Relaxed structures: MgCdHg3Te5

Films of MgCdHg3Te5 with (010) faces were cut to different thicknesses. Each has the bulk's composition, and bare surfaces. Indices refer to the conventional cell of the ordered crystal (Imm2). On the tetragonal axes of the simpler crystal in which Mg and Cd aren't told apart, (010) is of the type {100}. The in-plane lattice was held at the bulk's, and all atoms relaxed.

MgCdHg3Te5 (Imm2), relaxed in r2SCAN (VASP):
{"group": "Imm2", "cell": {"a": 4.645, "b": 4.645, "c": 32.553}, "sites": [["Cd", "2b", 0, 0.5, 0.3005], ["Hg", "2b", 0, 0.5, 0.0988], ["Hg", "2b", 0, 0.5, 0.6996], ["Hg", "2b", 0, 0.5, 0.9012], ["Mg", "2b", 0, 0.5, 0.4999], ["Te", "2a", 0, 0, 0.0478], ["Te", "2a", 0, 0, 0.2503], ["Te", "2a", 0, 0, 0.4521], ["Te", "2a", 0, 0, 0.6492], ["Te", "2a", 0, 0, 0.8506]]}

The (010) surface of MgCdHg3Te5 (Imm2), 4.6 Å film, relaxed in r2SCAN (VASP):
20
Lattice="4.645 0 0 0 32.5561 0 0 0 15.308" pbc="T T F"
Te 0 1.288 6.046
Te 0 14.603 6.264
Te 0 20.727 6.282
Te 0 27.548 6.27
Te 0 7.87 6.362
Mg 2.323 0.285 7.136
Hg 2.323 13.413 7.288
Cd 2.323 26.355 7.277
Hg 2.323 6.672 7.374
Hg 2.323 19.603 7.397
Hg 0 3.325 7.911
Hg 0 22.95 7.934
Cd 0 10.077 8.031
Hg 0 29.691 8.02
Mg 0 16.563 8.172
Te 2.323 24.148 8.946
Te 2.323 4.449 9.026
Te 2.323 11.27 9.038
Te 2.323 30.881 9.044
Te 2.323 17.566 9.262

The (010) surface of MgCdHg3Te5 (Imm2), 4.6 Å film, relaxed in PBEsol (VASP):
20
Lattice="4.6089 0 0 0 32.2759 0 0 0 15.308" pbc="T T F"
Te 0 1.264 6.019
Te 0 14.477 6.222
Te 0 20.518 6.302
Te 0 27.347 6.279
Te 0 7.807 6.404
Mg 2.304 0.284 7.164
Hg 2.304 13.317 7.267
Cd 2.304 26.147 7.262
Hg 2.304 6.608 7.393
Hg 2.304 19.403 7.412
Hg 0 3.265 7.896
Hg 0 22.746 7.915
Cd 0 10.009 8.047
Hg 0 29.455 8.041
Mg 0 16.422 8.144
Te 2.304 23.945 8.904
Te 2.304 4.38 9.006
Te 2.304 11.209 9.029
Te 2.304 30.615 9.086
Te 2.304 17.402 9.289

The (010) surface of MgCdHg3Te5 (Imm2), 6.9 Å film, relaxed in r2SCAN (VASP):
30
Lattice="4.645 0 0 0 32.5561 0 0 0 17.6161" pbc="T T F"
Te 0 1.519 6.246
Te 0 8.051 6.32
Te 0 21.208 6.296
Te 0 27.752 6.276
Te 0 14.701 6.362
Mg 2.323 0.234 6.907
Hg 2.323 6.688 7.036
Hg 2.323 19.847 7.005
Cd 2.323 26.392 6.98
Hg 2.323 13.34 7.069
Hg 0 2.749 8.808
Te 2.323 4.516 8.808
Cd 0 9.415 8.808
Te 2.323 11.133 8.808
Mg 0 16.066 8.808
Te 2.323 17.694 8.808
Hg 0 22.51 8.808
Te 2.323 24.273 8.808
Hg 0 29.033 8.808
Te 2.323 30.794 8.808
Hg 2.323 13.34 10.547
Hg 2.323 6.688 10.58
Hg 2.323 19.847 10.611
Cd 2.323 26.392 10.636
Mg 2.323 0.234 10.709
Te 0 8.051 11.296
Te 0 14.701 11.254
Te 0 21.208 11.321
Te 0 27.752 11.34
Te 0 1.519 11.37

The (010) surface of MgCdHg3Te5 (Imm2), 6.9 Å film, relaxed in PBEsol (VASP):
30
Lattice="4.6089 0 0 0 32.2759 0 0 0 17.6161" pbc="T T F"
Te 0 1.553 6.257
Te 0 7.996 6.336
Te 0 21.022 6.318
Te 0 27.506 6.298
Te 0 14.556 6.353
Mg 2.304 0.252 6.94
Hg 2.304 19.669 7.026
Cd 2.304 26.156 7.007
Hg 2.304 6.644 7.056
Hg 2.304 13.217 7.085
Hg 0 2.747 8.808
Te 2.304 4.483 8.808
Cd 0 9.337 8.808
Te 2.304 11.027 8.808
Mg 0 15.89 8.808
Te 2.304 17.528 8.808
Hg 0 22.32 8.808
Te 2.304 24.044 8.808
Hg 0 28.777 8.808
Te 2.304 30.5 8.808
Hg 2.304 13.217 10.531
Hg 2.304 6.644 10.56
Hg 2.304 19.669 10.59
Cd 2.304 26.156 10.609
Mg 2.304 0.252 10.676
Te 0 7.996 11.28
Te 0 14.556 11.263
Te 0 21.022 11.298
Te 0 27.506 11.318
Te 0 1.553 11.359

The (010) surface of MgCdHg3Te5 (Imm2), 9.2 Å film, relaxed in r2SCAN (VASP):
40
Lattice="4.645 0 0 0 32.5561 0 0 0 19.9241" pbc="T T F"
Te 0 1.484 6.227
Te 0 8.057 6.211
Te 0 14.658 6.226
Te 0 21.077 6.217
Te 0 27.685 6.266
Hg 2.323 6.804 7.124
Hg 2.323 13.4 7.107
Hg 2.323 19.801 7.129
Mg 2.323 0.349 7.159
Cd 2.323 26.417 7.163
Hg 0 3.118 8.491
Cd 0 9.63 8.532
Hg 0 22.663 8.508
Mg 0 16.15 8.563
Hg 0 29.196 8.619
Te 2.323 11.248 8.886
Te 2.323 17.694 8.933
Te 2.323 4.713 8.96
Te 2.323 24.287 8.955
Te 2.323 30.851 8.991
Te 0 14.573 10.933
Te 0 1.416 10.991
Te 0 8.009 10.969
Te 0 20.991 10.964
Te 0 27.526 11.038
Hg 2.323 12.918 11.305
Hg 2.323 6.385 11.416
Hg 2.323 19.396 11.433
Cd 2.323 25.908 11.393
Mg 2.323 32.429 11.361
Hg 0 3.523 12.795
Cd 0 10.139 12.761
Mg 0 16.627 12.765
Hg 0 23.083 12.8
Hg 0 29.679 12.818
Te 2.323 4.799 13.707
Te 2.323 11.407 13.658
Te 2.323 17.762 13.697
Te 2.323 24.335 13.713
Te 2.323 30.936 13.698

The (010) surface of MgCdHg3Te5 (Imm2), 9.2 Å film, relaxed in PBEsol (VASP):
40
Lattice="4.6089 0 0 0 32.2759 0 0 0 19.9241" pbc="T T F"
Te 0 1.514 6.237
Te 0 8.013 6.242
Te 0 14.505 6.218
Te 0 20.896 6.27
Te 0 27.439 6.294
Hg 2.304 6.764 7.14
Hg 2.304 13.27 7.124
Mg 2.304 0.393 7.23
Hg 2.304 19.63 7.167
Cd 2.304 26.183 7.191
Hg 0 3.09 8.518
Cd 0 9.545 8.565
Mg 0 15.984 8.558
Hg 0 22.457 8.563
Hg 0 28.938 8.633
Te 2.304 11.15 8.907
Te 2.304 4.679 8.955
Te 2.304 17.54 8.969
Te 2.304 24.069 8.969
Te 2.304 30.562 9.004
Te 0 14.425 10.921
Te 0 1.402 10.955
Te 0 7.932 10.955
Te 0 20.817 10.969
Te 0 27.288 11.018
Hg 2.304 12.8 11.291
Hg 2.304 6.319 11.361
Hg 2.304 19.228 11.406
Cd 2.304 25.683 11.359
Mg 2.304 32.122 11.367
Cd 0 10.045 12.734
Mg 0 16.531 12.694
Hg 0 3.492 12.757
Hg 0 22.901 12.785
Hg 0 29.408 12.801
Te 2.304 11.301 13.63
Te 2.304 4.758 13.654
Te 2.304 17.652 13.687
Te 2.304 24.151 13.682
Te 2.304 30.643 13.706
